Relaxed structures: Ru4SiGe

In Ru4SiGe, every Ru atom was replaced by Co, Ni, Ir or Pt. Each began in the structure of Ru4SiGe, and the atoms and the lattice relaxed within its symmetry.

Ir4SiGe (Pmn21), relaxed in r2SCAN (VASP):
{"group": "Pmn2_1", "cell": {"a": 4.03, "b": 5.356, "c": 7.741}, "sites": [["Ge", "2a", 0, 0.9568, 0.1011], ["Ir", "2a", 0, 0.28, 0.702], ["Ir", "2a", 0, 0.4173, 0.0742], ["Ir", "2a", 0, 0.7718, 0.7981], ["Ir", "2a", 0, 0.9026, 0.426], ["Si", "2a", 0, 0.4549, 0.3987]]}

Pt4SiGe (Pmn21), relaxed in r2SCAN (VASP) (doubtful):
{"group": "Pmn2_1", "cell": {"a": 3.676, "b": 6.543, "c": 7.596}, "sites": [["Ge", "2a", 0, 0.9997, 0.1119], ["Pt", "2a", 0, 0.2999, 0.6534], ["Pt", "2a", 0, 0.3786, 0.0889], ["Pt", "2a", 0, 0.7637, 0.8578], ["Pt", "2a", 0, 0.8684, 0.4058], ["Si", "2a", 0, 0.5005, 0.3822]]}

Pt4SiGe (Pmn21), relaxed in PBEsol (VASP):
{"group": "Pmn2_1", "cell": {"a": 3.596, "b": 6.562, "c": 7.597}, "sites": [["Ge", "2a", 0, 0.0019, 0.1153], ["Pt", "2a", 0, 0.3014, 0.6535], ["Pt", "2a", 0, 0.3796, 0.0885], ["Pt", "2a", 0, 0.7729, 0.8558], ["Pt", "2a", 0, 0.8668, 0.4062], ["Si", "2a", 0, 0.499, 0.3808]]}

Co4SiGe (Pmn21), held on the lattice of Ru4SiGe, spin-polarized, relaxed in r2SCAN (VASP):
{"group": "Pmn2_1", "cell": {"a": 4.054, "b": 5.321, "c": 7.459}, "sites": [["Co", "2a", 0, 0.2621, 0.718], ["Co", "2a", 0, 0.4413, 0.0375], ["Co", "2a", 0, 0.7477, 0.7965], ["Co", "2a", 0, 0.9225, 0.4575], ["Ge", "2a", 0, 0.9931, 0.1269], ["Si", "2a", 0, 0.502, 0.3636]]}

Co4SiGe (Pmn21), held on the lattice of Ru4SiGe, spin-polarized, relaxed in PBEsol (VASP):
{"group": "Pmn2_1", "cell": {"a": 4.037, "b": 5.283, "c": 7.445}, "sites": [["Co", "2a", 0, 0.2865, 0.7135], ["Co", "2a", 0, 0.4257, 0.059], ["Co", "2a", 0, 0.7677, 0.7895], ["Co", "2a", 0, 0.9128, 0.4395], ["Ge", "2a", 0, 0.9658, 0.108], ["Si", "2a", 0, 0.473, 0.3905]]}
